Computed properties of Hg4Sn3PbS4 (P3m1)

This crystal was built from HgSnS (P3m1) by replacing 25% of the Sn by Pb in an ordered pattern.

How was it computed?
Our DFT code relaxed the cell in PBEsol, with our DFT code's soft PAW datasets, plane waves to 420 eV, Gaussian smearing of 0.02 eV. A copy was also relaxed with r2SCAN (VASP) and the hybrid HSE12s (VASP).

Computing times, on virtual CPUs of a shared AMD EPYC server
Method | k-points | One run
PBEsol (our DFT code) | 5×4×4 | 59 s on 1 CPU
r2SCAN (VASP) | 5×4×4 | not given
HSE12s (VASP) | 3×2×2 | not given
One run is the wall time to compute the 12-atom cell from scratch, at fixed geometry with those k-points, plus any analysis of its bands, orbitals and charges, which differs between methods. Semilocal runs correct the energies, forces and stresses of HSE12s (VASP) for a coarse k-mesh, and a single run's time leaves them out.

A machine-learned potential finds that this structure, once disturbed, distorts and gains at least 6 meV per atom. Spin-orbit coupling is left out of the properties listed below, though the crystal holds Hg and Pb. The formation energy's elemental references include the S8 molecule. HSE12s is a refit of the screened hybrid HSE06, with more exact exchange of half the range.

What does the calculation predict?
Method | Band gap (eV) | Formation energy (eV/atom) | Volume per atom (Å³) | Bulk modulus (GPa)
PBEsol | 0.00 | −0.242 | 25.33 | 29
r2SCAN | 0.44 | −0.254 | 27.85 | n/a
HSE12s | n/a | n/a | 28.61 | n/a

It has no band gap in PBEsol. The hybrid HSE06 in the program VASP has no result, as its cell changes shape by over a third as it relaxes. The hybrid HSE06 in our DFT code has no result, as its cell changes shape by over a third as it relaxes.

What is known of its stability?
At 0 K, PBEsol finds no imaginary vibration at the zone centre.

Where are the atoms?
The crystal is trigonal (P3m1). Its primitive cell in extended XYZ format, in Å:
12
Lattice="0 0 5.2373 8.1857 0 0 -4.0929 7.089 0" pbc="T T T"
S 2.163 1.114 3.28
S 0 4.861 3.28
S 6.022 1.114 3.28
S 4.093 4.726 3.316
Pb 0 2.363 1.886
Sn -2.001 5.934 1.906
Sn 4.093 2.311 1.906
Sn 2.001 5.934 1.906
Hg 4.093 7.037 5.129
Hg 6.094 3.571 5.129
Hg 4.093 0 5.183
Hg 2.092 3.571 5.129